Magnetic moments of Mg2MnTa2O8 (C2/c)

The starting structure is that of MnZn2Ta2O8 (C2/c), with Zn replaced by Mg.

VASP relaxed the atoms and the lattice in PBE+U, with PBE PAW potentials (O, Mg, Mn_pv, Ta_pv), a 520 eV cutoff, Gaussian smearing of 0.05 eV, U = 3.9 eV on Mn d and 4×4×4 k-points along the computed cell's own vectors. r2SCAN was run once at that geometry, with no U, from the same starting spins. The spins are collinear and spin–orbit coupling is left out, so no moment has an orbital part. An atom's moment is the part within a sphere round it, so the atoms' moments needn't add up to the cell's. In a test, such moments on V to Ni lay typically 0.2 to 0.4 μB from measured ordered moments. In a test, a search of spin orders like the one below ended with antiparallel spins for three in four known antiferromagnets, and with parallel ones for seven in eight ferromagnets.

Computing times, on virtual CPUs of a shared server
Method | k-points | Work | Runs | Total CPU time
PBE+U (VASP) | 4×4×4 | 1 cell of 26 atoms, relaxed | 5 | 2.9 h
r2SCAN (VASP) | 4×4×4 | 1 cell of 26 atoms, fixed geometry | 1 | 78 min
A total includes any relaxation, mostly from another method's geometry, and further runs for band edges, spin states, other properties or references, whose cells and meshes can differ.

The PBE+U formation energy is against the pure elements, each relaxed by the same method but with no U on Mn. It includes the fitted corrections of Wang et al. (2021) that the Materials Project uses: −0.687 eV for each O and −1.668 eV for each Mn. In a test on known compounds, such values lay typically 0.05 eV per atom from measured enthalpies, and over 0.18 in one case of ten. It doesn't show whether the crystal is stable against other compounds.

The crystal is monoclinic (C2/c). Its 26-atom cell in extended XYZ format, in Å:
26
Lattice="9.726 -3.0172 -0.0234 9.726 3.0172 -0.0234 -0.0287 0 5.2223" pbc="T T T"
O 11.165 -2.371 0.355
O 8.272 -2.371 2.209
O 8.258 2.371 4.82
O 11.151 2.371 2.966
O 10.899 -0.775 3.082
O 8.51 -0.775 4.704
O 8.525 0.775 2.093
O 10.913 0.775 0.471
O 3.636 0.633 2.365
O 15.802 0.633 0.199
O 13.457 0.883 1.955
O 5.98 0.883 0.609
O 5.966 -0.883 3.22
O 13.443 -0.883 4.566
O 3.621 -0.633 4.976
O 15.788 -0.633 2.811
Mg 5.274 0.858 3.927
Mg 14.135 0.858 3.86
Mg 14.15 -0.858 1.249
Mg 5.288 -0.858 1.315
Mn 9.704 0.945 3.893
Mn 9.719 -0.945 1.282
Ta 12.012 -2.027 3.847
Ta 7.397 -2.027 3.94
Ta 7.411 2.027 1.329
Ta 12.026 2.027 1.235

Spin moments in μB, in the same order of atoms:
PBE+U: 0.00 0.00 0.00 0.00 0.00 0.00 0.00 0.00 0.00 0.00 0.00 0.00 0.00 0.00 0.00 0.00 0.00 0.00 0.00 0.00 4.62 −4.62 0.00 0.00 0.00 0.00
r2SCAN: −0.01 −0.01 0.01 0.01 0.00 0.00 0.00 0.00 0.00 0.00 0.00 0.00 0.00 0.00 0.00 0.00 0.00 0.00 0.00 0.00 4.54 −4.54 −0.01 −0.01 0.01 0.01

Property | Method and value
Net spin moment of the 26-atom cell | PBE+U gives 0.00 μB, r2SCAN gives 0.00 μB
Formation energy | PBE+U gives −3.114 eV/atom
Volume | PBE+U gives 11.79 Å³ per atom

In PBE+U the state given has antiparallel spins that cancel, and a gap at the computed k-points. Its spins started with sizes of 5 μB on Mn. The crystal was first relaxed from a start with parallel spins, and one other pattern of signs was then tried at that geometry. That lay 7 meV per atom of Mn below the first state, so it was relaxed in its turn and is the one given. The first had parallel spins, with a net moment of 10.00 μB for this cell. So small a difference leaves the true order open. The relaxation kept the symmetry of the atoms and their starting spins. Any distortions of under 0.02 Å were then averaged out.